Relaxed structures: LaAuS2

In LaAuS2, one S atom in 16 (5-fold site) was replaced by P, Cl or As. All runs used one cell of 32 atoms, in which the atoms and the lattice relaxed.

LaAuS2 (Pbcm), relaxed in r2SCAN:
{"group": "Pbcm", "cell": {"a": 6.343, "b": 7.39, "c": 7.868}, "sites": [["Au", "4c", 0.4964, 0.25, 0], ["La", "4d", 0.1612, 0.0373, 0.25], ["S", "4c", 0.0766, 0.75, 0], ["S", "4d", 0.3945, 0.0955, 0.75]]}

LaAuS2 (Pbcm), relaxed in PBEsol:
{"group": "Pbcm", "cell": {"a": 6.136, "b": 7.272, "c": 7.806}, "sites": [["Au", "4c", 0.4926, 0.75, 0], ["La", "4d", 0.1631, 0.0347, 0.25], ["S", "4c", 0.078, 0.75, 0], ["S", "4d", 0.3801, 0.0966, 0.75]]}

LaAuS2 (Pbcm), relaxed in r2SCAN0:
{"group": "Pbcm", "cell": {"a": 6.32, "b": 7.378, "c": 7.864}, "sites": [["Au", "4c", 0.4993, 0.75, 0], ["La", "4d", 0.1615, 0.0366, 0.25], ["S", "4c", 0.0756, 0.75, 0], ["S", "4d", 0.3937, 0.0987, 0.75]]}

LaAuS2 (Pbcm), relaxed in HSE06:
{"group": "Pbcm", "cell": {"a": 6.288, "b": 7.363, "c": 7.9}, "sites": [["Au", "4c", 0.4913, 0.75, 0], ["La", "4d", 0.1629, 0.0352, 0.25], ["S", "4c", 0.0729, 0.75, 0], ["S", "4d", 0.3916, 0.1017, 0.75]]}

P substituting for S (5-fold site) in LaAuS2 (Pbcm), 1 in 16, spin-polarized, relaxed in r2SCAN:
32
Lattice="-6.2633 7.4504 0.0049 -6.2633 -7.4504 -0.0246 6.2508 0.0158 7.9315" pbc="T T T"
S -6.716 -5.588 -0.022
Au -9.383 -1.858 0.003
Au -9.43 1.863 -0.011
S -6.786 1.863 -0.007
Au -3.174 1.863 -0.001
S -5.782 5.595 0.048
La -7.197 -3.502 1.92
S -3.829 -4.467 1.969
S -2.519 -0.77 1.977
S -8.695 -0.694 1.95
La -5.322 0.285 1.954
La 1.015 0.261 2.012
S -3.797 3.012 1.972
La -7.273 3.993 1.976
P -5.76 -1.855 3.948
Au -3.159 1.866 3.943
Au -3.159 -5.575 3.961
Au -3.278 -1.855 3.952
S 0.46 -1.855 3.958
S -0.492 1.835 3.963
S -6.755 1.906 3.955
Au -2.87 5.596 3.967
La 1.009 -3.971 5.905
S -2.525 -2.94 5.93
La -1.016 -0.252 5.94
S -3.836 0.758 5.934
La -7.204 -0.208 5.971
S 2.46 0.729 5.955
La 0.935 3.456 5.968
S -2.438 4.435 5.961
S 0.469 -1.854 7.873
Au 3.132 -1.852 7.901

P substituting for S (5-fold site) in LaAuS2 (Pbcm), 1 in 16, spin-polarized, relaxed in PBEsol (doubtful):
32
Lattice="-6.0475 7.3289 0.0012 -6.0475 -7.3289 -0.0203 6.0351 0.0114 7.883" pbc="T T T"
S -6.506 -5.497 -0.018
Au -9.122 -1.832 -0.01
Au -9.072 1.832 -0.012
S -6.55 1.832 -0.008
Au -3.006 1.832 -0.002
S -5.589 5.503 0.029
La -6.978 -3.45 1.925
S -8.34 -0.688 1.928
La -5.12 0.247 1.949
S -3.771 -4.393 1.965
S -2.323 -0.745 1.961
La 0.969 0.241 1.984
S -3.764 2.951 1.962
La -7.015 3.9 1.965
Au -2.993 -5.496 3.936
P -5.582 -1.827 3.925
Au -3.123 -1.827 3.929
S 0.494 -1.827 3.935
Au -2.993 1.843 3.923
S -0.475 1.814 3.936
S -6.523 1.862 3.932
Au -2.854 5.502 3.94
La 0.963 -3.894 5.887
S -2.329 -2.908 5.9
La -6.984 -0.203 5.921
La -0.974 -0.224 5.902
S -3.777 0.74 5.891
S 2.277 0.725 5.915
La 0.921 3.429 5.923
S -2.299 4.364 5.934
S 0.446 -1.827 7.842
Au 2.961 -1.821 7.869

P substituting for S (5-fold site) in LaAuS2 (Pbcm), 1 in 16, spin-polarized, relaxed in r2SCAN0:
32
Lattice="-6.256 7.4395 0.0056 -6.256 -7.4395 -0.0254 6.2435 0.0166 7.9242" pbc="T T T"
S -6.701 -5.58 -0.022
Au -9.394 -1.852 0.008
Au -9.404 1.86 -0.011
S -6.773 1.86 -0.007
Au -3.15 1.86 -0.001
S -5.789 5.588 0.05
La -7.188 -3.502 1.92
La -5.318 0.283 1.948
S -3.827 -4.481 1.967
S -2.53 -0.783 1.971
S -8.683 -0.715 1.951
La 1.017 0.257 2.011
S -3.79 2.989 1.97
La -7.267 3.984 1.973
P -5.746 -1.852 3.944
Au -3.251 -1.852 3.948
S -6.74 1.906 3.949
Au -3.136 1.861 3.939
Au -3.136 -5.564 3.958
S 0.448 -1.852 3.954
S -0.484 1.831 3.961
Au -2.891 5.588 3.964
La 1.011 -3.96 5.899
S -2.536 -2.921 5.928
La -1.017 -0.247 5.936
S -3.833 0.778 5.928
La -7.195 -0.201 5.964
S 2.46 0.748 5.95
La 0.932 3.453 5.967
S -2.433 4.451 5.954
S 0.455 -1.852 7.864
Au 3.105 -1.851 7.889

P substituting for S (5-fold site) in LaAuS2 (Pbcm), 1 in 16, spin-polarized, relaxed in HSE06:
32
Lattice="-6.2222 7.4277 0.0061 -6.2221 -7.4277 -0.0257 6.2096 0.017 7.9647" pbc="T T T"
S -6.646 -5.571 -0.022
Au -9.398 -1.85 0.005
Au -9.313 1.857 -0.011
S -6.717 1.857 -0.007
Au -3.086 1.857 -0.001
S -5.781 5.582 0.05
La -7.16 -3.51 1.931
S -3.817 -4.494 1.979
S -2.506 -0.804 1.981
S -8.626 -0.732 1.954
La 1.02 0.247 2.02
La -5.287 0.266 1.96
S -3.784 2.96 1.98
La -7.23 3.965 1.987
Au -3.07 -5.554 3.978
P -5.754 -1.848 3.964
Au -3.265 -1.848 3.968
S 0.447 -1.848 3.974
S -0.461 1.828 3.982
S -6.684 1.902 3.97
Au -3.069 1.857 3.959
Au -2.898 5.579 3.985
La 1.014 -3.944 5.93
S -2.512 -2.893 5.958
La -7.166 -0.187 5.994
La -1.014 -0.234 5.962
S -3.823 0.797 5.956
S 2.431 0.771 5.98
La 0.929 3.465 5.996
S -2.41 4.463 5.992
S 0.429 -1.851 7.904
Au 3.033 -1.847 7.932

Cl substituting for S (5-fold site) in LaAuS2 (Pbcm), 1 in 16, relaxed in r2SCAN:
32
Lattice="-6.2728 7.4088 -0.0097 -6.2728 -7.4088 -0.0101 6.2602 0.0002 7.9488" pbc="T T T"
S -6.788 -5.557 -0.011
S -5.785 -1.869 0.008
Au -3.092 -1.903 0.007
Au -9.517 1.852 -0.015
S -6.771 1.852 -0.011
Au -3.158 1.852 -0.005
La -7.337 -3.481 1.911
La -5.309 0.311 1.916
S -3.803 -4.414 1.992
S -8.7 -0.722 1.978
S -2.495 -0.698 1.964
La 0.984 0.262 2.001
S -3.864 2.98 1.968
La -7.209 3.944 1.956
Au -3.186 -5.565 3.974
Cl -5.851 -1.852 3.96
Au -2.827 -1.852 3.965
S 0.504 -1.852 3.97
S -6.771 1.809 3.967
Au -3.186 1.861 3.954
S -0.498 1.896 3.961
Au -3.107 5.557 3.965
La 0.978 -3.966 5.941
S -3.809 0.71 5.935
S -2.433 4.426 5.944
S -2.501 -3.006 5.967
La -7.343 -0.223 6.005
La -0.942 -0.239 5.97
S 2.402 0.725 5.968
La 0.957 3.394 6.016
Au -3.105 -1.802 7.922
S 0.475 5.574 7.923

Cl substituting for S (5-fold site) in LaAuS2 (Pbcm), 1 in 16, relaxed in PBEsol:
32
Lattice="-6.0859 7.3028 -0.0034 -6.0859 -7.3028 -0.0158 6.0735 0.0067 7.8505" pbc="T T T"
S -6.587 -5.477 -0.015
Au -9.152 -1.766 -0.015
S -5.607 -1.845 0.001
Au -9.158 1.826 -0.013
S -6.586 1.826 -0.009
Au -3.023 1.826 -0.003
La -7.109 -3.444 1.899
S -2.347 -0.679 1.922
La -5.154 0.276 1.899
La -7.002 3.868 1.933
S -3.782 -4.34 1.961
S -8.36 -0.698 1.96
La 0.956 0.243 1.974
S -3.819 2.941 1.95
Au -3.03 -5.466 3.922
Cl -5.666 -1.822 3.91
Au -2.755 -1.822 3.915
S 0.488 -1.822 3.92
S -6.577 1.794 3.915
Au -3.03 1.821 3.906
S -0.491 1.864 3.918
Au -3.081 5.48 3.92
La 0.95 -3.888 5.867
S -2.353 -2.965 5.908
La -7.115 -0.201 5.916
La -0.922 -0.21 5.899
S -3.789 0.696 5.865
S 2.261 0.717 5.892
La 0.926 3.382 5.938
S -2.281 4.356 5.868
Au 3.007 -1.878 7.843
S 0.467 5.503 7.835

Cl substituting for S (5-fold site) in LaAuS2 (Pbcm), 1 in 16, relaxed in HSE06:
32
Lattice="-6.2592 7.3842 -0.0036 -6.2592 -7.3842 -0.0161 6.2466 0.0067 7.9515" pbc="T T T"
S -6.749 -5.538 -0.015
S -5.799 -1.862 0.003
Au -3.154 -1.903 0.004
Au -9.443 1.846 -0.013
S -6.729 1.846 -0.009
Au -3.091 1.846 -0.003
La -7.346 -3.472 1.906
La -5.271 0.305 1.914
S -3.788 -4.423 1.99
S -8.687 -0.743 1.978
S -2.495 -0.714 1.956
La 1.003 0.26 2.004
S -3.853 2.946 1.969
La -7.216 3.923 1.958
Au -3.109 -5.546 3.974
Cl -5.873 -1.843 3.96
Au -2.847 -1.843 3.965
S 0.472 -1.843 3.97
S -6.728 1.801 3.968
Au -3.109 1.861 3.955
S -0.469 1.898 3.966
Au -3.172 5.542 3.971
La 0.997 -3.945 5.938
S -3.794 0.737 5.937
S -2.434 4.442 5.949
S -2.502 -2.971 5.974
La -7.352 -0.213 6.01
La -0.963 -0.224 5.974
S 2.4 0.752 5.973
La 0.982 3.394 6.024
Au -3.167 -1.782 7.924
S 0.447 5.561 7.933

As substituting for S (5-fold site) in LaAuS2 (Pbcm), 1 in 16, spin-polarized, relaxed in r2SCAN:
32
Lattice="-6.2826 7.4659 0.011 -6.2825 -7.4659 -0.0308 6.27 0.0224 7.9435" pbc="T T T"
S -6.732 -5.599 -0.026
Au -9.416 -1.853 0
Au -9.483 1.866 -0.01
S -6.816 1.866 -0.006
Au -3.17 1.866 0
S -5.807 5.605 0.057
La -7.241 -3.525 1.888
La -5.329 0.313 1.93
S -3.838 -4.478 1.97
S -2.528 -0.758 1.964
S -8.737 -0.691 1.95
La 1.015 0.258 2.022
S -3.806 3.016 1.974
La -7.299 4.004 1.982
Au -3.166 -5.586 3.962
As -5.801 -1.855 3.952
Au -3.186 -1.855 3.957
S 0.456 -1.855 3.962
S -0.492 1.84 3.972
S -6.775 1.916 3.96
Au -3.166 1.876 3.951
Au -2.86 5.611 3.978
La 1.009 -3.969 5.904
La -1.023 -0.249 5.949
S -3.844 0.768 5.941
S -2.534 -2.952 5.951
La -7.248 -0.186 6.013
S 2.47 0.74 5.968
La 0.947 3.443 6.007
S -2.461 4.447 5.976
Au 3.136 -1.857 7.913
S 0.463 -1.85 7.879

As substituting for S (5-fold site) in LaAuS2 (Pbcm), 1 in 16, spin-polarized, relaxed in PBEsol (doubtful):
32
Lattice="-6.0527 7.3452 0.0095 -6.0527 -7.3452 -0.0286 6.0402 0.0202 7.9039" pbc="T T T"
S -6.505 -5.509 -0.025
Au -9.141 -1.821 -0.016
Au -9.098 1.836 -0.01
S -6.568 1.836 -0.006
Au -2.999 1.836 0
S -5.602 5.515 0.042
La -7.005 -3.478 1.889
S -8.353 -0.686 1.926
S -2.328 -0.739 1.948
La -5.12 0.273 1.922
S -3.778 -4.407 1.967
La 0.97 0.239 1.996
S -3.771 2.955 1.966
La -7.022 3.906 1.975
Au -2.992 -5.504 3.943
As -5.614 -1.826 3.934
Au -3.025 -1.826 3.938
S 0.496 -1.826 3.943
S -0.474 1.824 3.948
S -6.526 1.868 3.944
Au -2.992 1.851 3.932
Au -2.818 5.519 3.957
La 0.964 -3.892 5.891
S -2.334 -2.913 5.929
La -0.975 -0.213 5.916
S 2.275 0.738 5.936
S -3.784 0.755 5.906
La -7.012 -0.174 5.974
La 0.926 3.42 5.975
S -2.306 4.379 5.961
S 0.439 -1.822 7.854
Au 2.952 -1.832 7.891

As substituting for S (5-fold site) in LaAuS2 (Pbcm), 1 in 16, spin-polarized, relaxed in r2SCAN0:
32
Lattice="-6.2762 7.4536 0.0116 -6.2761 -7.4536 -0.0314 6.2636 0.0231 7.9349" pbc="T T T"
S -6.721 -5.59 -0.027
Au -9.43 -1.849 0.001
Au -9.457 1.863 -0.01
S -6.802 1.863 -0.005
Au -3.145 1.863 0
S -5.812 5.596 0.058
La -7.235 -3.522 1.888
S -8.728 -0.713 1.95
La -5.323 0.311 1.926
S -3.834 -4.49 1.966
S -2.535 -0.771 1.961
La 1.017 0.254 2.02
S -3.8 2.992 1.971
La -7.294 3.994 1.979
As -5.789 -1.852 3.948
Au -3.142 1.872 3.947
Au -3.142 -5.576 3.957
Au -3.169 -1.852 3.952
S 0.445 -1.852 3.958
S -0.485 1.836 3.969
S -6.761 1.914 3.955
Au -2.887 5.602 3.974
La 1.011 -3.958 5.897
S -2.541 -2.933 5.945
La -1.024 -0.244 5.944
S -3.84 0.786 5.936
La -7.241 -0.182 6.003
S 2.47 0.758 5.963
La 0.947 3.439 6.003
S -2.459 4.463 5.969
Au 3.11 -1.855 7.903
S 0.452 -1.846 7.87
